Relaxed structures: Sn3Ge3Se2Te4

In Sn3Ge3Se2Te4, every Ge atom was replaced by Cd, Hg or Pb. Each began in the structure of Sn3Ge3Se2Te4, and the atoms and the lattice relaxed within its symmetry.

Sn3Ge3Se2Te4 (Cm), relaxed in r2SCAN+rVV10 (VASP):
{"group": "Cm", "cell": {"a": 21.993, "b": 4.239, "c": 7.672, "beta": 108.78}, "sites": [["Ge", "2a", 0.0039, 0.5, 0.5352], ["Ge", "2a", 0.1685, 0, 0.5239], ["Ge", "2a", 0.3364, 0.5, 0.5283], ["Se", "2a", 0.0848, 0.5, 0.2519], ["Se", "2a", 0.2502, 0, 0.2556], ["Sn", "2a", 0.0104, 0, 0.0465], ["Sn", "2a", 0.173, 0.5, 0.0543], ["Sn", "2a", 0.3319, 0, 0.0401], ["Te", "2a", 0.0836, 0, 0.7338], ["Te", "2a", 0.2455, 0.5, 0.7241], ["Te", "2a", 0.4145, 0, 0.7314], ["Te", "2a", 0.4185, 0.5, 0.2638]]}

Sn3Ge3Se2Te4 (Cm), relaxed in rev-vdW-DF2 (VASP):
{"group": "Cm", "cell": {"a": 22.178, "b": 4.273, "c": 7.622, "beta": 109.0}, "sites": [["Ge", "2a", 0.1648, 0, 0.4753], ["Ge", "2a", 0.3321, 0.5, 0.4833], ["Ge", "2a", 0.4956, 0, 0.4688], ["Se", "2a", 0.2487, 0.5, 0.7376], ["Se", "2a", 0.4151, 0, 0.7412], ["Sn", "2a", 0.1682, 0.5, 0.9647], ["Sn", "2a", 0.3271, 0, 0.9463], ["Sn", "2a", 0.4903, 0.5, 0.9571], ["Te", "2a", 0.0813, 0, 0.7335], ["Te", "2a", 0.0852, 0.5, 0.2659], ["Te", "2a", 0.2548, 0, 0.2736], ["Te", "2a", 0.4156, 0.5, 0.2636]]}

Sn3Cd3Se2Te4 (Cm), relaxed in rev-vdW-DF2 (VASP):
{"group": "Cm", "cell": {"a": 22.381, "b": 4.342, "c": 7.447, "beta": 109.01}, "sites": [["Cd", "2a", 0.1703, 0, 0.8452], ["Cd", "2a", 0.3352, 0.5, 0.1571], ["Cd", "2a", 0.4937, 0, 0.4997], ["Se", "2a", 0.2483, 0.5, 0.7759], ["Se", "2a", 0.411, 0, 0.0999], ["Sn", "2a", 0.1673, 0.5, 0.3485], ["Sn", "2a", 0.3283, 0, 0.6979], ["Sn", "2a", 0.4959, 0.5, 0.0129], ["Te", "2a", 0.0803, 0, 0.4494], ["Te", "2a", 0.0828, 0.5, 0.9283], ["Te", "2a", 0.2522, 0, 0.2494], ["Te", "2a", 0.4139, 0.5, 0.5828]]}

Sn3Hg3Se2Te4 (Cm), relaxed in rev-vdW-DF2 (VASP):
{"group": "Cm", "cell": {"a": 22.491, "b": 4.319, "c": 7.451, "beta": 109.31}, "sites": [["Hg", "2a", 0.168, 0, 0.8461], ["Hg", "2a", 0.3344, 0.5, 0.163], ["Hg", "2a", 0.4956, 0, 0.5071], ["Se", "2a", 0.251, 0.5, 0.7586], ["Se", "2a", 0.4117, 0, 0.0846], ["Sn", "2a", 0.168, 0.5, 0.3533], ["Sn", "2a", 0.3291, 0, 0.6951], ["Sn", "2a", 0.4941, 0.5, 0.0148], ["Te", "2a", 0.0806, 0.5, 0.9383], ["Te", "2a", 0.0823, 0, 0.4435], ["Te", "2a", 0.25, 0, 0.2521], ["Te", "2a", 0.4142, 0.5, 0.5905]]}

Sn3Pb3Se2Te4 (Cm), relaxed in rev-vdW-DF2 (VASP):
{"group": "Cm", "cell": {"a": 23.241, "b": 4.475, "c": 7.751, "beta": 109.47}, "sites": [["Pb", "2a", 0.1689, 0, 0.845], ["Pb", "2a", 0.3349, 0.5, 0.1611], ["Pb", "2a", 0.4948, 0, 0.5038], ["Se", "2a", 0.248, 0.5, 0.7569], ["Se", "2a", 0.4165, 0, 0.089], ["Sn", "2a", 0.1686, 0.5, 0.3548], ["Sn", "2a", 0.3284, 0, 0.6957], ["Sn", "2a", 0.4944, 0.5, 0.0125], ["Te", "2a", 0.0806, 0.5, 0.9347], ["Te", "2a", 0.0824, 0, 0.4238], ["Te", "2a", 0.2519, 0, 0.2714], ["Te", "2a", 0.4095, 0.5, 0.5984]]}

Sn3Cd3Se2Te4 (Cm), held on the lattice of Sn3Ge3Se2Te4, relaxed in r2SCAN+rVV10 (VASP):
{"group": "Cm", "cell": {"a": 21.987, "b": 4.238, "c": 7.687, "beta": 108.75}, "sites": [["Cd", "2a", 0.1725, 0, 0.5033], ["Cd", "2a", 0.3355, 0.5, 0.5136], ["Cd", "2a", 0.4923, 0, 0.4931], ["Se", "2a", 0.2493, 0.5, 0.718], ["Se", "2a", 0.409, 0, 0.718], ["Sn", "2a", 0.167, 0.5, 0.9897], ["Sn", "2a", 0.3288, 0, 0.9583], ["Sn", "2a", 0.4971, 0.5, 0.9842], ["Te", "2a", 0.0798, 0, 0.7062], ["Te", "2a", 0.0824, 0.5, 0.2311], ["Te", "2a", 0.2509, 0, 0.2535], ["Te", "2a", 0.4143, 0.5, 0.242]]}

Sn3Cd3Se2Te4 (Cm), held on the lattice of Sn3Ge3Se2Te4, relaxed in rev-vdW-DF2 (VASP):
{"group": "Cm", "cell": {"a": 22.183, "b": 4.272, "c": 7.628, "beta": 108.95}, "sites": [["Cd", "2a", 0.1708, 0, 0.4972], ["Cd", "2a", 0.3355, 0.5, 0.5144], ["Cd", "2a", 0.4933, 0, 0.4885], ["Se", "2a", 0.2482, 0.5, 0.7192], ["Se", "2a", 0.4107, 0, 0.7206], ["Sn", "2a", 0.1673, 0.5, 0.9877], ["Sn", "2a", 0.3284, 0, 0.9587], ["Sn", "2a", 0.4963, 0.5, 0.9811], ["Te", "2a", 0.08, 0, 0.71], ["Te", "2a", 0.0826, 0.5, 0.236], ["Te", "2a", 0.2521, 0, 0.2543], ["Te", "2a", 0.4137, 0.5, 0.2433]]}
